Relaxed structures: HfTi3N4

In HfTi3N4, every Ti atom was replaced by V or Zr. Each began in the structure of HfTi3N4, and the atoms and the lattice relaxed within its symmetry.

HfV3N4 (P4/mmm), unstable to distortion according to a learned potential, relaxed in PBEsol (our DFT code):
{"group": "P4/mmm", "cell": {"a": 2.985, "c": 8.41}, "sites": [["Hf", "1c", 0.5, 0.5, 0], ["N", "1a", 0, 0, 0], ["N", "1b", 0, 0, 0.5], ["N", "2h", 0.5, 0.5, 0.2596], ["V", "1d", 0.5, 0.5, 0.5], ["V", "2g", 0, 0, 0.2684]]}

HfV3N4 (P4/mmm), unstable to distortion according to a learned potential, relaxed in PBE (VASP):
{"group": "P4/mmm", "cell": {"a": 3.018, "c": 8.509}, "sites": [["Hf", "1c", 0.5, 0.5, 0], ["N", "1a", 0, 0, 0], ["N", "1b", 0, 0, 0.5], ["N", "2h", 0.5, 0.5, 0.2585], ["V", "1d", 0.5, 0.5, 0.5], ["V", "2g", 0, 0, 0.2698]]}

HfV3N4 (P4/mmm), unstable to distortion according to a learned potential, relaxed in r2SCAN (our DFT code):
{"group": "P4/mmm", "cell": {"a": 3.004, "c": 8.474}, "sites": [["Hf", "1c", 0.5, 0.5, 0], ["N", "1a", 0, 0, 0], ["N", "1b", 0, 0, 0.5], ["N", "2h", 0.5, 0.5, 0.2589], ["V", "1d", 0.5, 0.5, 0.5], ["V", "2g", 0, 0, 0.2703]]}

HfV3N4 (P4/mmm), held on the lattice of HfTi3N4, spin-polarized, relaxed in PBEsol (our DFT code):
{"group": "P4/mmm", "cell": {"a": 3.043, "c": 8.577}, "sites": [["Hf", "1c", 0.5, 0.5, 0], ["N", "1a", 0, 0, 0], ["N", "1b", 0, 0, 0.5], ["N", "2h", 0.5, 0.5, 0.2592], ["V", "1d", 0.5, 0.5, 0.5], ["V", "2g", 0, 0, 0.2734]]}

HfV3N4 (P4/mmm), held on the lattice of HfTi3N4, spin-polarized, relaxed in PBE (VASP) (doubtful):
{"group": "P4/mmm", "cell": {"a": 3.073, "c": 8.673}, "sites": [["Hf", "1c", 0.5, 0.5, 0], ["N", "1a", 0, 0, 0], ["N", "1b", 0, 0, 0.5], ["N", "2h", 0.5, 0.5, 0.2563], ["V", "1d", 0.5, 0.5, 0.5], ["V", "2g", 0, 0, 0.2722]]}

HfV3N4 (P4/mmm), held on the lattice of HfTi3N4, spin-polarized, relaxed in r2SCAN (our DFT code) (doubtful):
{"group": "P4/mmm", "cell": {"a": 3.062, "c": 8.64}, "sites": [["Hf", "1c", 0.5, 0.5, 0], ["N", "1a", 0, 0, 0], ["N", "1b", 0, 0, 0.5], ["N", "2h", 0.5, 0.5, 0.2584], ["V", "1d", 0.5, 0.5, 0.5], ["V", "2g", 0, 0, 0.2701]]}
